Tetragonal TiNi2Zn3 from first principles

TiNi2Zn3 was built from NbNi2Zn3 (P4/mmm) by replacing Nb by Ti.

How was it computed?
The geometry is from r2SCAN (our DFT code, 500 eV cutoff) under symmetry constraints. Single-point runs followed with the hybrid HSE06 (our DFT code) and the hybrid HISS (our DFT code). Values from PBEsol (our DFT code) follow a separate relaxation.

Computing times, on virtual CPUs of a shared AMD EPYC server
Method | k-points | One run
r2SCAN (our DFT code) | 13×13×4 | 34 s on 1 CPU
r2SCAN (GPAW) | 13×13×4 | not given
PBEsol (our DFT code) | 13×13×4 | 25 s on 1 CPU
r2SCAN-L (VASP) | 13×13×4 | not given
r2SCAN+rVV10 (our DFT code) | 13×13×4 | 24 s on 1 CPU
HSE06 (our DFT code) | 11×11×3 | 33 s on 4 CPUs
HISS (our DFT code) | 11×11×3 | 39 s on 4 CPUs
One run is the wall time to compute the 6-atom cell from scratch, at fixed geometry with those k-points, plus any analysis of its bands, orbitals and charges, which differs between methods.

The properties listed below are for a state with no moment on Ni. HSE06 tends to make a metal's bands too wide and its moments too large, so a GGA is often nearer to measurement. HISS tends to make a metal's bands too wide and its moments too large, so a GGA is often nearer to measurement. HISS is a doubly range-separated hybrid on PBE, with exact exchange only at middle range. The density of states is a broadened average over interpolated bands, and can be 20% or more from the value at the Fermi level itself.

What does the calculation predict?
Property | Method and value
Formation energy (eV/atom) | r2SCAN gives −0.221, PBEsol gives −0.235
Volume per atom (Å³) | r2SCAN gives 12.76, PBEsol gives 12.58
Bulk modulus (GPa) | PBEsol gives 150
Density of states at E_F (states/eV per atom) | r2SCAN gives 0.67, HSE06 gives 0.50, PBEsol gives 0.71, HISS gives 0.45
Highest phonon at Γ (cm⁻¹) | PBEsol gives 262

It has no band gap in r2SCAN, and the states at the Fermi level are mainly Ti d and Ni d. It has none in HSE06 or HISS either. The machine-learned potential SevenNet-0 has no result, as it relaxes the parent to another structure.

What is known of its stability?
At 0 K, PBEsol finds no imaginary vibration at the zone centre.

Where are the atoms?
The crystal is tetragonal, P4/mmm (No. 123), with a = 2.765 Å, c = 10.011 Å. Its sites are Ni 2g (0, 0, 0.3486); Zn 1d (1/2, 1/2, 1/2), 2h (1/2, 1/2, 0.1959); Ti 1a (0, 0, 0).